Mg2ZnCd3Se3Te3 (Cm)

Mg2ZnCd3Se3Te3 was modelled from MgCdSeTe (R3m) by replacing 33.3% of the Mg by Zn in an ordered pattern.

How was it computed?
We optimised the atoms and lattice with plane-wave r2SCAN in our DFT code, keeping the symmetry. For comparison we relaxed it with the hybrid HSE06 (VASP) and PBEsol (our DFT code).

Computing times, on virtual CPUs of a shared AMD EPYC server
Method | k-points | One run
r2SCAN (our DFT code) | 4×4×4 | 3.5 min on 1 CPU
PBEsol (our DFT code) | 4×4×4 | 2.3 min on 1 CPU
r2SCAN+rVV10 (VASP) | 4×4×4 | not given
rMS-RPBEl (VASP) | 4×4×4 | not given
HSE12 (VASP) | 2×2×2 | not given
HSE06 (VASP) | 2×2×2 | not given
One run is the wall time to compute the 12-atom cell from scratch, at fixed geometry with those k-points, plus any analysis of its bands, orbitals and charges, which differs between methods. Semilocal runs correct the energies, forces and stresses of HSE06 (VASP) for a coarse k-mesh, and a single run's time leaves them out.

Spin-orbit coupling is left out of the properties listed below, though the crystal holds Te. The HSE06 k-mesh is coarse, which can put its gap about 0.05 eV off.

Where are the atoms?
Monoclinic, Cm (No. 8), with a = 7.601 Å, b = 13.171 Å, c = 7.646 Å, β = 109.4°
Zn 2a (0.998, 0, 0.994)
Mg 4b (0.500, 0.1670, 0.000)
Se 4b (0.369, 0.3397, 0.092), 2a (0.352, 0, 0.091)
Cd 4b (0.488, 0.3366, 0.460), 2a (0.484, 0, 0.459)
Te 2a (0.872, 0, 0.625), 4b (0.373, 0.1682, 0.614)

What does the calculation predict?
Property | Method and value
Band gap (eV) | r2SCAN gives 1.18, HSE06 gives 1.50, PBEsol gives 0.64
Formation energy (eV/atom) | r2SCAN gives −0.836, HSE06 gives −0.834, PBEsol gives −0.641
Volume per atom (Å³) | r2SCAN gives 30.09, HSE06 gives 30.19, PBEsol gives 29.45
Bulk modulus (GPa) | PBEsol gives 44
Harmonic-mean electron mass (m_e) | r2SCAN gives 0.149, HSE06 gives 0.153, PBEsol gives 0.102
Harmonic-mean hole mass (m_e) | r2SCAN gives 0.30, HSE06 gives 0.30, PBEsol gives 0.22

In r2SCAN the gap is direct in this ordered cell; the valence edge is mainly Te p.

What is known of its stability?
At 0 K, r2SCAN finds no imaginary vibration at the zone centre.